Computed properties of Fe2Ni3 (I4/mmm)

This crystal was derived from Fe2Co3 (Immm; itself made from Co by substitution) by replacing Co by Ni.

Method
Structure relaxed by PBE in the program VASP. Relaxed separately: the machine-learned potential PET-OMat-S.

Computing times, on virtual CPUs of a shared server
Method | k-points | One run
PBE (VASP) | 14×14×14 | 4.3 min on 2 CPUs
PET-OMat-S | n/a | under 1 s on 1 CPU
One run is the wall time to compute the 5-atom cell from scratch, at fixed geometry with those k-points, plus any analysis of its bands, orbitals and charges, which differs between methods.

A machine-learned potential finds that this structure, once disturbed, distorts and gains at least 75 meV per atom. The density of states is a broadened average over interpolated bands, and can be 20% or more from the value at the Fermi level itself. Bulk Fe2Ni3 was computed with parallel spins. At its relaxed geometry under PBE, the lower of two antiparallel starts ends within 15 meV per magnetic atom, so the true order is left open.

Properties
Method | Formation energy (eV/atom) | Spin moment per atom (μB) | Volume per atom (Å³) | Density of states at E_F (states/eV per atom)
PBE | 0.015 | 1.49 | 11.46 | 1.01
PET-OMat-S | 0.016 | n/a | 11.40 | n/a

It has no band gap in PBE, and the states at the Fermi level are mainly Ni d and Fe d.

Experiment
A sample of this composition has been made, with a cell that fits Fm-3m (quoted by Paradezhenko et al., 2021).

Stability
At 0 K, PET-OMat-S finds it unstable against strain.

Structure
The crystal is tetragonal (I4/mmm). Its primitive cell in POSCAR format:
Fe2Ni3
1.0
-2.9695 0 0
0 2.9695 0
1.4848 -1.4848 -6.4978
Fe Ni
2 3
Direct
0.3956 0.3956 0.7911
0.6044 0.6044 0.2089
0.8019 0.8019 0.6039
0.1981 0.1981 0.3961
0 0 0